Trigonal Sc3BiO6 from first principles

The starting structure is that of BiFeO3 (R3c), with Fe replaced by Sc and half of the Bi replaced by Sc in one ordered arrangement.

How was it computed?
VASP relaxed the cell in PBEsol, with PBE PAW potentials (O, Sc_sv, Bi_d), a 520 eV cutoff, Gaussian smearing of 0.02 eV. That geometry also served for G0W0@PBE (VASP). A copy was also relaxed with the machine-learned potential MACE-MPA-0.

Computing times, on virtual CPUs of a shared server
Method | k-points | One run
PBEsol (VASP) | 6×6×6 | not given
TASK (GPAW) | 6×6×6 | 14 min on 6 CPUs
HSE06 (VASP) | 3×3×3 | not given
G0W0@PBE (VASP) | 3×3×3 | not given
MACE-MPA-0 | n/a | under 1 s on 1 CPU
One run is the wall time to compute the 10-atom cell from scratch, at fixed geometry with those k-points, plus any analysis of its bands, orbitals and charges, which differs between methods.

The G0W0@PBE k-mesh misses a band edge, which was reached by a step of 0.28 eV along the PBEsol bands. Spin-orbit coupling is left out of the properties listed below, though the crystal holds Bi.

Where are the atoms?
The crystal is trigonal (R3). Its primitive cell in POSCAR format:
Sc3BiO6
1.0
-4.7844 -2.7495 1.5874
-4.7844 2.7495 1.5874
-4.7844 0 -3.1748
O Sc Bi
6 3 1
Direct
0.8902 0.5682 0.1837
0.1837 0.8902 0.5682
0.5682 0.1837 0.8902
0.4391 0.6331 0.0795
0.0795 0.4391 0.6331
0.6331 0.0795 0.4391
0.783 0.783 0.783
0.2778 0.2778 0.2778
0.4893 0.4893 0.4893
0.0023 0.0023 0.0023

What does the calculation predict?
Property | Method and value
Band gap (eV) | PBEsol gives 3.01, G0W0@PBE gives 4.11
Formation energy (eV/atom) | PBEsol gives −3.016, MACE-MPA-0 gives −3.060
Volume per atom (Å³) | PBEsol gives 12.53, MACE-MPA-0 gives 13.11
Mean static permittivity | PBEsol gives 28.1
Bulk modulus (GPa) | PBEsol gives 157, MACE-MPA-0 gives 146

In PBEsol the gap is direct; the valence edge is mainly O p; the conduction edge is mainly Bi p and O p.

What is known of its stability?
At 0 K, PBEsol finds no imaginary vibration at the zone centre.